Relaxed structures: CdZnCl4

Sheets with different numbers of (100) layers were taken from layered CdZnCl4, stacked as in the bulk. Indices refer to the conventional cell of the ordered crystal (C2/m). On the hexagonal axes of the simpler crystal in which Zn and Cd aren't told apart, (100) is of the type {0001}. Each sheet stands free in vacuum, and its atoms and in-plane lattice relaxed.

CdZnCl4 (C2/m), relaxed in PBE+D3(BJ) (GPAW):
{"group": "C2/m", "cell": {"a": 11.819, "b": 3.684, "c": 6.445, "beta": 100.86}, "sites": [["Cd", "2a", 0, 0, 0], ["Cl", "4i", 0.1186, 0, 0.3887], ["Cl", "4i", 0.1233, 0.5, 0.8554], ["Zn", "2d", 0, 0.5, 0.5]]}

A sheet of CdZnCl4 (C2/m), 1 layer, relaxed in PBE+D3(BJ) (GPAW):
6
Lattice="6.4324 0 0 0 3.6796 0 0 0 15.8627" pbc="T T F"
Cl 2.236 0 6.54
Cl 5.228 1.84 6.49
Cd 0 0 7.931
Zn 3.216 1.84 7.931
Cl 4.196 0 9.323
Cl 1.204 1.84 9.373

A sheet of CdZnCl4 (C2/m), 2 layers, relaxed in PBE+D3(BJ) (GPAW):
12
Lattice="6.4356 0 0 0 3.6798 0 0 0 21.6667" pbc="T T F"
Cl 2.231 0 6.505
Cl 5.233 1.84 6.458
Cd 6.433 0 7.905
Zn 3.217 1.84 7.891
Cl 4.192 0 9.277
Cl 1.207 1.84 9.335
Cl 6.341 0 12.331
Cl 3.356 1.84 12.389
Zn 4.331 0 13.776
Cd 1.115 1.84 13.761
Cl 2.315 0 15.209
Cl 5.316 1.84 15.162

A sheet of CdZnCl4 (C2/m), 3 layers, relaxed in PBE+D3(BJ) (GPAW):
18
Lattice="6.4377 0 0 0 3.6806 0 0 0 27.4707" pbc="T T F"
Cl 5.235 1.84 6.445
Cl 2.233 0 6.492
Cd 6.435 0 7.892
Zn 3.218 1.84 7.877
Cl 4.193 0 9.263
Cl 1.208 1.84 9.32
Cl 6.345 0 12.3
Cl 3.351 1.84 12.356
Zn 4.331 0 13.735
Cd 1.112 1.84 13.735
Cl 5.311 1.84 15.115
Cl 2.318 0 15.17
Cl 4.469 0 18.208
Cl 1.017 1.84 18.15
Cd 2.227 0 19.579
Zn 5.444 1.84 19.594
Cl 6.43 0 20.979
Cl 3.427 1.84 21.026
